Relaxed structures: WO3

Biaxial strain was applied to WO3 in the (001) plane. Positive strain is tensile. The atoms and the rest of the lattice relaxed, so that the only stress is the imposed one.

WO3 (P4/ncc), relaxed in HISS:
{"group": "P4/ncc", "origin": 2, "cell": {"a": 5.236, "c": 7.884}, "sites": [["O", "4c", 0.25, 0.25, 0.4967], ["O", "8f", 0.0245, 0.5245, 0.75], ["W", "4c", 0.25, 0.25, 0.2147]]}

WO3 (P4/ncc), -2% biaxial strain in the (001) plane, relaxed in r2SCAN (doubtful):
{"group": "P4/ncc", "origin": 2, "cell": {"a": 5.116, "c": 8.029}, "sites": [["O", "4c", 0.25, 0.25, 0.4939], ["O", "8f", 0.0592, 0.5592, 0.75], ["W", "4c", 0.25, 0.25, 0.2098]]}

WO3 (P4/ncc), -2% biaxial strain in the (001) plane, relaxed in PBEsol:
{"group": "P4/ncc", "origin": 2, "cell": {"a": 5.144, "c": 7.925}, "sites": [["O", "4c", 0.25, 0.25, 0.4925], ["O", "8f", 0.0582, 0.5582, 0.75], ["W", "4c", 0.25, 0.25, 0.2133]]}

WO3 (P4/ncc), -2% biaxial strain in the (001) plane, relaxed in HSE06:
{"group": "P4/ncc", "origin": 2, "cell": {"a": 5.149, "c": 8.034}, "sites": [["O", "4c", 0.25, 0.25, 0.4962], ["O", "8f", 0.0491, 0.5491, 0.75], ["W", "4c", 0.25, 0.25, 0.2105]]}

WO3 (P4/ncc), -2% biaxial strain in the (001) plane, relaxed in HISS:
{"group": "P4/ncc", "origin": 2, "cell": {"a": 5.134, "c": 7.942}, "sites": [["O", "4c", 0.25, 0.25, 0.4955], ["O", "8f", 0.0484, 0.5484, 0.75], ["W", "4c", 0.25, 0.25, 0.2115]]}

WO3 (P4/ncc), -1% biaxial strain in the (001) plane, relaxed in r2SCAN (doubtful):
{"group": "P4/ncc", "origin": 2, "cell": {"a": 5.168, "c": 7.982}, "sites": [["O", "4c", 0.25, 0.25, 0.4945], ["O", "8f", 0.0527, 0.5527, 0.75], ["W", "4c", 0.25, 0.25, 0.2121]]}

WO3 (P4/ncc), -1% biaxial strain in the (001) plane, relaxed in PBEsol:
{"group": "P4/ncc", "origin": 2, "cell": {"a": 5.197, "c": 7.895}, "sites": [["O", "4c", 0.25, 0.25, 0.4933], ["O", "8f", 0.0503, 0.5503, 0.75], ["W", "4c", 0.25, 0.25, 0.2153]]}

WO3 (P4/ncc), -1% biaxial strain in the (001) plane, relaxed in HSE06:
{"group": "P4/ncc", "origin": 2, "cell": {"a": 5.202, "c": 7.993}, "sites": [["O", "4c", 0.25, 0.25, 0.4968], ["O", "8f", 0.0397, 0.5397, 0.75], ["W", "4c", 0.25, 0.25, 0.2124]]}

WO3 (P4/ncc), -1% biaxial strain in the (001) plane, relaxed in HISS:
{"group": "P4/ncc", "origin": 2, "cell": {"a": 5.186, "c": 7.909}, "sites": [["O", "4c", 0.25, 0.25, 0.4961], ["O", "8f", 0.0386, 0.5386, 0.75], ["W", "4c", 0.25, 0.25, 0.2132]]}

WO3 (P4/ncc), +1% biaxial strain in the (001) plane, relaxed in r2SCAN (doubtful):
{"group": "P4/ncc", "origin": 2, "cell": {"a": 5.273, "c": 7.919}, "sites": [["O", "4c", 0.25, 0.25, 0.496], ["O", "8f", 0.0331, 0.5331, 0.75], ["W", "4c", 0.25, 0.25, 0.2158]]}

WO3 (P4/ncc), +1% biaxial strain in the (001) plane, relaxed in PBEsol:
{"group": "P4/ncc", "origin": 2, "cell": {"a": 5.302, "c": 7.845}, "sites": [["O", "4c", 0.25, 0.25, 0.4948], ["O", "8f", 0.0266, 0.5266, 0.75], ["W", "4c", 0.25, 0.25, 0.2188]]}

WO3 (P4/ncc), +2% biaxial strain in the (001) plane, relaxed in r2SCAN (doubtful):
{"group": "P4/ncc", "origin": 2, "cell": {"a": 5.325, "c": 7.905}, "sites": [["O", "4c", 0.25, 0.25, 0.4965], ["O", "8f", 0.002, 0.502, 0.25], ["W", "4c", 0.25, 0.25, 0.2169]]}

WO3 (P4/ncc), +2% biaxial strain in the (001) plane, relaxed in PBEsol:
{"group": "P4/ncc", "origin": 2, "cell": {"a": 5.354, "c": 7.817}, "sites": [["O", "4c", 0.25, 0.25, 0.4958], ["O", "8f", 0.0001, 0.5001, 0.25], ["W", "4c", 0.25, 0.25, 0.221]]}

WO3 (P4/ncc), +2% biaxial strain in the (001) plane, relaxed in HSE06:
{"group": "P4/nmm", "origin": 2, "cell": {"a": 5.359, "c": 3.926}, "sites": [["O", "2c", 0.25, 0.25, 0.9983], ["O", "4e", 0, 0, 0.5], ["W", "2c", 0.25, 0.25, 0.4398]]}

WO3 (P4/ncc), +2% biaxial strain in the (001) plane, relaxed in HISS:
{"group": "P4/nmm", "origin": 2, "cell": {"a": 5.343, "c": 3.892}, "sites": [["O", "2c", 0.25, 0.25, 0.9978], ["O", "4e", 0, 0, 0.5], ["W", "2c", 0.25, 0.25, 0.4413]]}

WO3 (P4/ncc), +2% biaxial strain in the (001) plane, other dimensions held, relaxed in r2SCAN (doubtful):
{"group": "P4/nmm", "origin": 2, "cell": {"a": 5.325, "c": 3.974}, "sites": [["O", "2c", 0.25, 0.25, 0.9944], ["O", "4e", 0, 0, 0.5], ["W", "2c", 0.25, 0.25, 0.4324]]}

WO3 (P4/ncc), +2% biaxial strain in the (001) plane, other dimensions held, relaxed in PBEsol:
{"group": "P4/nmm", "origin": 2, "cell": {"a": 5.354, "c": 3.936}, "sites": [["O", "2c", 0.25, 0.25, 0.9932], ["O", "4e", 0, 0, 0.5], ["W", "2c", 0.25, 0.25, 0.4398]]}

WO3 (P4/ncc), +2% biaxial strain in the (001) plane, other dimensions held, relaxed in HSE06:
{"group": "P4/nmm", "origin": 2, "cell": {"a": 5.359, "c": 3.98}, "sites": [["O", "2c", 0.25, 0.25, 0.0023], ["O", "4e", 0, 0, 0.5], ["W", "2c", 0.25, 0.25, 0.4364]]}

WO3 (P4/ncc), +2% biaxial strain in the (001) plane, other dimensions held, relaxed in HISS:
{"group": "P4/nmm", "origin": 2, "cell": {"a": 5.343, "c": 3.942}, "sites": [["O", "2c", 0.25, 0.25, 0.0015], ["O", "4e", 0, 0, 0.5], ["W", "2c", 0.25, 0.25, 0.4379]]}
